Relaxed structures: Se2S

One point defect at a time was put into Se2S: Se-on-S antisite (site 1 of 2); Se vacancy (site 2 of 4). The perfect cell has 36 atoms. Its lattice was held, and the atoms relaxed.

Se2S (P1), relaxed in r2SCAN+D3(BJ) (VASP):
36
Lattice="-6.3776 -4.3675 6.2094 7.6935 6.1324 4.7698 -9.932 6.1501 0.7376" pbc="T T T"
Se -9.858 6.145 0.921
Se -4.54 3.636 1.151
Se -6.797 3.573 1.778
S 4.56 3.721 2.874
Se -1.279 6.214 3.295
S -1.096 4.021 3.36
Se -2.659 0.664 3.529
S -2.476 -1.529 3.594
S -3.395 6.619 3.738
S -6.752 4.321 3.845
Se -6.935 6.514 3.781
Se -8.315 0.964 4.015
S -4.775 1.069 3.972
S -9.051 6.919 4.224
S -10.43 1.369 4.458
Se 2.111 6.427 5.439
Se -3.544 6.727 5.925
Se -4.924 1.177 6.159
Se 1.774 4.218 6.155
Se -9.2 7.027 6.411
Se -2.502 10.068 6.406
Se -10.58 1.477 6.645
Se -3.882 4.518 6.64
Se -0.483 4.155 6.782
Se -5.261 -1.032 6.874
Se -4.76 10.005 7.033
Se -9.538 4.818 7.126
Se -6.139 4.455 7.268
Se -7.519 -1.095 7.502
Se -11.795 4.756 7.753
S -0.438 4.903 8.849
Se -2.001 1.547 9.018
S -6.094 5.203 9.335
Se -6.277 7.397 9.27
S -4.117 1.952 9.462
S -8.393 7.802 9.713

A neutral Se-on-S antisite (site 1 of 2) in Se2S (P1), 36-atom cell, relaxed in r2SCAN+D3(BJ) (VASP):
36
Lattice="-6.3776 -4.3675 6.2094 7.6935 6.1324 4.7698 -9.932 6.1501 0.7376" pbc="T T T"
Se -9.866 6.139 0.935
Se -4.536 3.621 1.135
Se -6.794 3.546 1.757
S 4.537 3.704 2.874
S -1.097 4.043 3.343
Se -1.28 6.235 3.29
Se -2.657 0.658 3.505
S -2.489 -1.536 3.584
S -6.757 4.272 3.832
Se -6.835 6.466 3.778
S -3.392 6.633 3.753
Se -8.315 0.97 4.021
S -4.768 1.084 3.95
Se -9.068 7.019 4.183
S -10.428 1.386 4.466
Se 2.109 6.415 5.44
Se -3.524 6.726 5.942
Se -4.914 1.197 6.137
Se 1.766 4.211 6.165
Se -2.506 10.058 6.408
Se -9.192 7.022 6.514
Se -3.878 4.518 6.648
Se -10.582 1.472 6.654
Se -0.494 4.158 6.785
Se -5.265 -1.008 6.852
Se -4.766 9.993 7.026
Se -9.552 4.797 7.139
Se -6.137 4.465 7.269
Se -7.524 -1.063 7.48
Se -11.814 4.74 7.754
S -0.453 4.908 8.851
Se -2.012 1.53 9.012
S -6.096 5.203 9.339
Se -6.271 7.397 9.29
S -4.125 1.939 9.462
S -8.386 7.807 9.726

A neutral Se-on-S antisite (site 1 of 2) in Se2S (P1), 36-atom cell, relaxed in rev-vdW-DF2 (VASP):
36
Lattice="-6.2412 -4.333 6.2111 7.5011 6.0174 4.6956 -9.8471 6.2509 0.712" pbc="T T T"
Se -9.785 6.285 0.933
Se -4.495 3.653 1.097
Se -6.794 3.53 1.732
S 4.408 3.608 2.858
Se -1.271 6.225 3.237
S -1.157 4.003 3.343
Se 0.85 0.92 3.38
Se -2.568 0.663 3.488
S -2.464 -1.56 3.614
Se -6.748 6.508 3.723
S -3.404 6.707 3.672
S -6.748 4.29 3.834
S -4.702 1.17 3.906
Se -8.152 1.037 4.021
S -10.288 1.528 4.43
Se 2.008 6.401 5.39
Se -3.548 6.773 5.896
Se -4.859 1.258 6.126
Se 1.706 4.146 6.086
Se -2.568 10.035 6.292
Se -9.138 7.131 6.463
Se -3.86 4.51 6.561
Se -10.459 1.591 6.653
Se -0.595 4.058 6.722
Se -5.163 -1.001 6.806
Se -4.866 9.926 6.931
Se -9.45 4.851 7.038
Se -6.16 4.42 7.199
Se -7.463 -1.098 7.456
Se -11.749 4.752 7.688
S -0.544 4.831 8.816
Se -1.949 1.498 8.951
Se -6.217 7.406 9.206
S -6.106 5.182 9.298
S -4.083 1.981 9.379
S -8.352 7.897 9.614

A neutral Se vacancy (site 2 of 4) in Se2S (P1), 36-atom cell, relaxed in r2SCAN+D3(BJ) (VASP):
35
Lattice="-6.3776 -4.3675 6.2094 7.6935 6.1324 4.7698 -9.932 6.1501 0.7376" pbc="T T T"
Se 0.074 0.085 0.319
Se -4.496 3.604 1.194
Se -6.753 3.583 1.827
S -0.434 4.137 2.838
S 4.456 3.707 2.93
Se -1.211 6.208 3.105
S -3.351 6.242 3.629
S -2.575 -1.639 3.685
Se -2.825 0.541 3.83
Se -8.454 0.971 3.838
S -6.725 4.321 3.902
Se -6.973 6.511 3.869
S -4.977 0.975 4.14
S -9.1 6.859 4.305
S -10.539 1.307 4.441
Se 2.184 6.462 5.478
Se -3.503 6.6 5.785
Se 1.776 4.219 6.061
Se -5.398 1.153 6.26
Se -9.269 6.968 6.493
Se -2.519 10.145 6.496
Se -10.531 1.426 6.63
Se -0.495 4.157 6.624
Se -3.892 4.5 6.767
Se -6.841 -0.715 6.922
Se -4.783 10.037 7.072
Se -9.621 4.764 7.229
Se -6.16 4.512 7.351
Se -11.886 4.729 7.821
S -0.492 4.913 8.693
Se -1.931 1.55 9.053
S -6.162 5.289 9.41
Se -6.33 7.486 9.353
S -4.007 2.101 9.505
S -8.434 7.916 9.84

A neutral Se vacancy (site 2 of 4) in Se2S (P1), 36-atom cell, relaxed in rev-vdW-DF2 (VASP):
35
Lattice="-6.2412 -4.333 6.2111 7.5011 6.0174 4.6956 -9.8471 6.2509 0.712" pbc="T T T"
Se 0.076 0.136 0.353
Se -4.417 3.632 1.173
Se -6.716 3.59 1.802
S -0.48 4.012 2.826
S 4.236 3.616 2.878
Se -1.165 6.147 3.079
S -3.34 6.314 3.562
S -2.527 -1.633 3.667
Se -2.736 0.581 3.766
Se -8.285 1.057 3.816
Se -6.879 6.559 3.848
S -6.695 4.338 3.911
S -4.91 1.06 4.107
S -9.032 6.974 4.238
S -10.389 1.464 4.427
Se 2.074 6.453 5.426
Se -3.513 6.656 5.75
Se 1.705 4.157 5.964
Se -5.318 1.156 6.265
Se -2.582 10.113 6.335
Se -9.228 7.067 6.459
Se -10.356 1.544 6.648
Se -0.598 4.05 6.565
Se -3.881 4.509 6.714
Se -6.763 -0.78 6.864
Se -4.878 9.971 6.935
Se -9.547 4.814 7.168
Se -6.191 4.465 7.3
Se -11.861 4.747 7.72
S -0.568 4.853 8.657
Se -1.919 1.518 8.961
S 1.447 1.794 9.028
Se -6.28 7.512 9.275
S -3.998 2.164 9.42
S -6.199 5.285 9.382
